Relaxed structures: TaW5Mo6

One point defect at a time was put into TaW5Mo6: W vacancy (site 1 of 3); Mo-on-W antisite (site 2 of 3). The perfect cell has 24 atoms. Its lattice was held, and the atoms relaxed.

A neutral W vacancy (site 1 of 3) in TaW5Mo6 (Immm), 24-atom cell, relaxed in r2SCAN:
{"group": "C2/m", "cell": {"a": 7.758, "b": 13.46, "c": 7.758, "beta": 109.51}, "sites": [["Mo", "4i", 0.1262, 0.5, 0.3726], ["Mo", "4i", 0.1277, 0, 0.8744], ["Mo", "8j", 0.1233, 0.3327, 0.8773], ["Mo", "8j", 0.1246, 0.168, 0.3758], ["Ta", "4i", 0.2494, 0.5, 0.7501], ["W", "2c", 0, 0, 0.5], ["W", "4g", 0, 0.1666, 0], ["W", "4h", 0, 0.3334, 0.5], ["W", "8j", 0.2492, 0.3337, 0.2482]]}

A neutral W vacancy (site 1 of 3) in TaW5Mo6 (Immm), 24-atom cell, relaxed in PBEsol:
{"group": "C2/m", "cell": {"a": 7.714, "b": 13.376, "c": 7.714, "beta": 109.46}, "sites": [["Mo", "4i", 0.126, 0, 0.8723], ["Mo", "4i", 0.1279, 0.5, 0.3746], ["Mo", "8j", 0.1232, 0.1671, 0.3771], ["Mo", "8j", 0.1247, 0.3322, 0.8758], ["Ta", "4i", 0.2495, 0, 0.2503], ["W", "2b", 0, 0.5, 0], ["W", "4g", 0, 0.1663, 0], ["W", "4h", 0, 0.3333, 0.5], ["W", "8j", 0.2494, 0.1664, 0.7483]]}

A neutral Mo-on-W antisite (site 2 of 3) in TaW5Mo6 (Immm), 24-atom cell, relaxed in r2SCAN:
24
Lattice="-4.4771 6.3357 0 -4.4771 -6.3357 0 2.2385 3.1678 6.7298" pbc="T T T"
W -4.476 -3.167 0.003
Mo -2.239 -1.598 0
Ta -4.477 0 0
Mo -6.715 1.598 0
W -4.478 3.167 0.003
W -2.239 -3.168 2.245
W -6.717 -0.001 2.248
W -2.237 0.001 2.248
W -2.239 3.168 2.243
Mo -4.477 -1.59 2.26
Mo -4.477 1.59 2.26
Mo 0 1.591 2.259
Mo -4.477 4.744 2.259
Mo -2.241 -1.575 4.471
Mo -4.477 0 4.488
W 0 0 4.488
Mo -6.713 1.575 4.471
Mo -2.24 1.576 4.471
W -4.477 3.171 4.479
W 0 3.164 4.479
Mo -2.237 4.76 4.471
Ta -2.239 -3.168 6.727
Mo -4.477 1.568 6.728
Mo 0 4.768 6.728

A neutral Mo-on-W antisite (site 2 of 3) in TaW5Mo6 (Immm), 24-atom cell, relaxed in PBEsol:
24
Lattice="-4.4539 6.2977 0 -4.4539 -6.2977 0 2.227 3.1489 6.688" pbc="T T T"
W -4.453 -3.148 0.002
Mo -2.227 -1.587 0
Ta -4.454 0 0
Mo -6.681 1.587 0
W -4.455 3.148 0.002
W -2.227 -3.149 2.23
Mo -4.454 -1.579 2.245
W -6.681 -0.001 2.237
W -2.226 0.001 2.237
Mo -4.454 1.579 2.245
Mo 0 1.581 2.244
W -2.227 3.149 2.228
Mo -4.454 4.717 2.244
Mo -2.229 -1.567 4.445
Mo -6.678 1.567 4.445
Mo -2.229 1.567 4.445
W 0 3.147 4.449
W -4.454 3.151 4.449
Mo -2.225 4.731 4.445
Mo -4.454 0 4.461
W 0 0 4.461
Ta -2.227 -3.149 6.686
Mo -4.454 1.56 6.686
Mo 0 4.737 6.686
